Relaxed structures: Cu

The outermost plane of Cu on both faces of a (001) film of Cu was replaced by Co or Ru. The film has 4 atoms in its cell. They relaxed, at the in-plane lattice that an earlier step gave it.

A (001) film of Cu, about 7 Å thick, with Co for the outermost Cu, spin-polarized, relaxed in PBEsol (VASP):
4
Lattice="2.5307 0 0 0 2.5307 0 0 0 18.2909" pbc="T T F"
Co 1.265 1.265 6.518
Cu 0 0 8.242
Cu 1.265 1.265 10.049
Co 0 0 11.773

A (001) film of Cu, about 7 Å thick, with Ru for the outermost Cu, relaxed in PBEsol (VASP):
4
Lattice="2.5307 0 0 0 2.5307 0 0 0 18.2909" pbc="T T F"
Ru 1.265 1.265 6.305
Cu 0 0 8.234
Cu 1.265 1.265 10.057
Ru 0 0 11.986

A (001) film of Cu, about 7 Å thick, with Ru for the outermost Cu, relaxed in PBE (CP2K):
4
Lattice="2.5307 0 0 0 2.5307 0 0 0 18.2909" pbc="T T F"
Ru 1.265 1.265 6.175
Cu 0 0 8.184
Cu 1.265 1.265 10.107
Ru 0 0 12.116
